Relaxed structures: V4N

In V4N, every V atom was replaced by Mn, Fe or Nb. Each began in the structure of V4N, and the atoms and the lattice relaxed within its symmetry.

V4N (Pm-3m), unstable to distortion according to a learned potential, relaxed in PBEsol (GPAW):
{"group": "Pm-3m", "cell": {"a": 3.896}, "sites": [["N", "1b", 0.5, 0.5, 0.5], ["V", "1a", 0, 0, 0], ["V", "3c", 0, 0.5, 0.5]]}

Mn4N (Pm-3m), spin-polarized, relaxed in PBEsol (GPAW) (doubtful):
{"group": "Pm-3m", "cell": {"a": 3.7}, "sites": [["Mn", "1a", 0, 0, 0], ["Mn", "3c", 0, 0.5, 0.5], ["N", "1b", 0.5, 0.5, 0.5]]}

Fe4N (Pm-3m), spin-polarized, relaxed in PBEsol (GPAW) (doubtful):
{"group": "Pm-3m", "cell": {"a": 3.74}, "sites": [["Fe", "1a", 0, 0, 0], ["Fe", "3c", 0, 0.5, 0.5], ["N", "1b", 0.5, 0.5, 0.5]]}

Fe4N (Pm-3m), held on the lattice of V4N, spin-polarized, relaxed in PBEsol (GPAW):
{"group": "Pm-3m", "cell": {"a": 3.896}, "sites": [["Fe", "1a", 0, 0, 0], ["Fe", "3c", 0, 0.5, 0.5], ["N", "1b", 0.5, 0.5, 0.5]]}
